Relaxed structures: Hg3Se2Te

One point defect at a time was put into Hg3Se2Te: Se vacancy (site 1 of 3); Se vacancy (site 2 of 3). The perfect cell has 24 atoms. Its lattice was held, and the atoms relaxed.

Hg3Se2Te (Pmm2), relaxed in r2SCAN+SOC:
{"group": "Pmm2", "cell": {"a": 4.453, "b": 13.366, "c": 6.275}, "sites": [["Hg", "1a", 0, 0, 0.9972], ["Hg", "1d", 0.5, 0.5, 0.4853], ["Hg", "2g", 0, 0.3421, 0.9856], ["Hg", "2h", 0.5, 0.1679, 0.5232], ["Se", "1b", 0, 0.5, 0.2478], ["Se", "1c", 0.5, 0, 0.7554], ["Se", "2h", 0.5, 0.3397, 0.7472], ["Te", "2g", 0, 0.172, 0.2512]]}

A neutral Se vacancy (site 1 of 3) in Hg3Se2Te (Pmm2), 24-atom cell, relaxed in r2SCAN:
{"group": "Amm2", "cell": {"a": 13.415, "b": 8.935, "c": 12.596}, "sites": [["Hg", "2b", 0.5, 0, 0.0034], ["Hg", "2b", 0.5, 0, 0.5064], ["Hg", "4c", 0.1037, 0, 0.9686], ["Hg", "4c", 0.1714, 0, 0.5024], ["Hg", "4d", 0, 0.203, 0.2264], ["Hg", "8f", 0.3469, 0.2395, 0.7668], ["Se", "2a", 0, 0, 0.3826], ["Se", "4c", 0.3247, 0, 0.8888], ["Se", "4c", 0.3385, 0, 0.3779], ["Se", "4e", 0.5, 0.25, 0.6287], ["Te", "8f", 0.1782, 0.2355, 0.1205]]}

A neutral Se vacancy (site 1 of 3) in Hg3Se2Te (Pmm2), 24-atom cell, relaxed in PBEsol:
{"group": "Amm2", "cell": {"a": 13.297, "b": 8.857, "c": 12.489}, "sites": [["Hg", "2b", 0.5, 0, 0.0059], ["Hg", "2b", 0.5, 0, 0.5075], ["Hg", "4c", 0.1045, 0, 0.966], ["Hg", "4c", 0.1718, 0, 0.5021], ["Hg", "4d", 0, 0.1996, 0.2259], ["Hg", "8f", 0.3448, 0.2398, 0.7669], ["Se", "2a", 0, 0, 0.3839], ["Se", "4c", 0.3233, 0, 0.8904], ["Se", "4c", 0.3387, 0, 0.3784], ["Se", "4e", 0.5, 0.2494, 0.6302], ["Te", "8f", 0.1786, 0.2337, 0.1192]]}

A neutral Se vacancy (site 1 of 3) in Hg3Se2Te (Pmm2), 24-atom cell, relaxed in r2SCAN+SOC:
{"group": "Amm2", "cell": {"a": 13.366, "b": 8.906, "c": 12.55}, "sites": [["Hg", "2b", 0.5, 0, 0.0027], ["Hg", "2b", 0.5, 0, 0.5071], ["Hg", "4c", 0.1034, 0, 0.9691], ["Hg", "4c", 0.1721, 0, 0.5016], ["Hg", "4d", 0, 0.2031, 0.2273], ["Hg", "8f", 0.3467, 0.2393, 0.7665], ["Se", "2a", 0, 0, 0.3829], ["Se", "4c", 0.3246, 0, 0.8887], ["Se", "4c", 0.3388, 0, 0.3778], ["Se", "4e", 0.5, 0.2498, 0.1288], ["Te", "8f", 0.1779, 0.236, 0.1206]]}

A neutral Se vacancy (site 2 of 3) in Hg3Se2Te (Pmm2), 24-atom cell, relaxed in r2SCAN:
23
Lattice="-4.4675 0 -6.2978 4.4675 0 -6.2978 0 -13.4148 0" pbc="T T T"
Se -0.052 -6.566 -11.172
Te 0.017 -11.039 -11.109
Te 0.331 -2.047 -10.779
Hg -2.234 -11.286 -9.43
Hg 2.234 -11.3 -9.337
Se -2.234 -4.386 -8.087
Se -2.234 -8.88 -7.999
Se 2.234 -8.848 -7.994
Se 2.234 -0.13 -7.992
Se -2.234 -13.411 -7.896
Hg 2.234 -3.662 -7.636
Hg -0.017 -8.76 -6.482
Hg 0.095 -13.406 -6.437
Hg -4.026 -4.21 -6.148
Hg -0.442 -4.21 -6.148
Se 0.052 -6.566 -4.874
Te -0.017 -11.039 -4.811
Te -0.331 -2.047 -4.481
Hg -2.234 -7.188 -3.718
Hg 2.234 -2 -3.552
Hg 2.234 -6.692 -3.151
Hg 0.017 -8.76 -0.184
Hg -0.095 -13.406 -0.14

A neutral Se vacancy (site 2 of 3) in Hg3Se2Te (Pmm2), 24-atom cell, relaxed in PBEsol:
23
Lattice="-4.4287 0 -6.2444 4.4287 0 -6.2444 0 -13.2973 0" pbc="T T T"
Se -0.056 -6.526 -11.096
Te 0.001 -10.98 -11.044
Te 0.349 -2.019 -10.66
Hg 2.214 -11.215 -9.311
Hg -2.214 -11.138 -9.34
Se -2.214 -4.319 -8.008
Se 2.214 -0.185 -7.981
Se -2.214 -8.78 -7.948
Se 2.214 -8.823 -7.947
Se -2.214 -13.271 -7.829
Hg 2.214 -3.391 -7.369
Hg -0.015 -8.708 -6.438
Hg 0.103 -0.04 -6.401
Hg -4.021 -4.176 -6.091
Hg -0.408 -4.176 -6.091
Se 0.056 -6.526 -4.851
Te -0.001 -10.98 -4.799
Te -0.349 -2.019 -4.415
Hg -2.214 -7.167 -3.711
Hg 2.214 -1.981 -3.463
Hg 2.214 -6.589 -3.147
Hg 0.015 -8.708 -0.193
Hg -0.103 -0.04 -0.157

A neutral Se vacancy (site 2 of 3) in Hg3Se2Te (Pmm2), 24-atom cell, relaxed in r2SCAN+SOC:
23
Lattice="-4.4532 0 -6.275 4.4532 0 -6.275 0 -13.3655 0" pbc="T T T"
Te 0.018 -11.007 -11.073
Se -0.056 -6.55 -11.129
Te 0.327 -2.045 -10.748
Hg -2.227 -11.23 -9.405
Hg -2.227 -6.646 -9.398
Hg 2.227 -11.245 -9.304
Se -2.227 -4.353 -8.05
Se -2.227 -8.84 -7.974
Se 2.227 -8.809 -7.965
Se 2.227 -0.124 -7.968
Se -2.227 -13.35 -7.873
Hg 2.227 -3.648 -7.554
Hg -0.018 -8.738 -6.46
Hg 0.094 -0.003 -6.421
Hg -4.032 -4.212 -6.131
Hg -0.421 -4.212 -6.131
Se 0.056 -6.55 -4.854
Te -0.018 -11.007 -4.798
Te -0.327 -2.045 -4.473
Hg -2.227 -7.155 -3.708
Hg 2.227 -1.974 -3.541
Hg 0.018 -8.738 -0.185
Hg -0.094 -0.003 -0.146
